Crystal record: Sc4AsTe2Se2 (C2/m)

Sc4AsTe2Se2 was modelled from Sc4AsSe4 (I4/m) by replacing 50% of the Se by Te in an ordered pattern.

Method
The DFT code relaxed the cell in r2SCAN, with the DFT code's soft PAW datasets, plane waves to 500 eV, Gaussian smearing of 0.1 eV. A copy was also relaxed with the hybrid HSE06 and PBEsol.

Computing times, on virtual CPUs of a shared AMD EPYC server
Method | k-points | One run
r2SCAN | 7×7×7 | 2.1 min on 1 CPU
PBEsol | 7×7×7 | 93 s on 1 CPU
r2SCAN+SOC | 7×7×7 | 2 min on 6 CPUs
HSE06 | 7×7×7 | 88 s on 12 CPUs
HISS | 7×7×7 | 97 s on 12 CPUs
One run is the wall time to compute the 9-atom cell from scratch, at fixed geometry with those k-points, plus any analysis of its bands, orbitals and charges, which differs between methods.

HSE06 tends to make a metal's bands too wide and its moments too large, so a GGA is often nearer to measurement. The density of states is a broadened average over interpolated bands, and can be 20% or more from the value at the Fermi level itself.

Structure
The crystal is monoclinic (C2/m). Its primitive cell in POSCAR format:
Sc4AsTe2Se2
1.0
-4.4315 4.292 2.8709
4.4315 -4.292 2.8709
4.5009 4.3614 -2.8709
Sc As Te Se
4 1 2 2
Direct
0.0989 0.2754 0.3744
0.9011 0.7246 0.6256
0.708 0.0892 0.7972
0.292 0.9108 0.2028
0 0 0
0.2107 0.5928 0.8034
0.7893 0.4072 0.1966
0.4004 0.1936 0.594
0.5996 0.8064 0.406

Stability
At 0 K, PBEsol finds no imaginary vibration at the zone centre. Its r2SCAN energy of mixing from Sc4AsSe4 and Sc4AsTe4 in the I4/m structure is +24 meV/atom.

Properties
Property | r2SCAN | HSE06 | PBEsol
Formation energy (eV/atom) | −1.592 | −1.564 | −1.396
Volume per atom (Å³) | 24.65 | 24.38 | 23.48
Bulk modulus (GPa) | 58 | n/a | 59
Density of states within 0.4 eV of E_F (states/eV per atom) | 0.37 | 0.29 | 0.34
Shear modulus (GPa) | 40 | n/a | 40
Debye temperature from elasticity (K) | 320 | n/a | 318

It has no band gap in r2SCAN, and the states at the Fermi level are mainly Sc d. It has none in HSE06 or HISS either.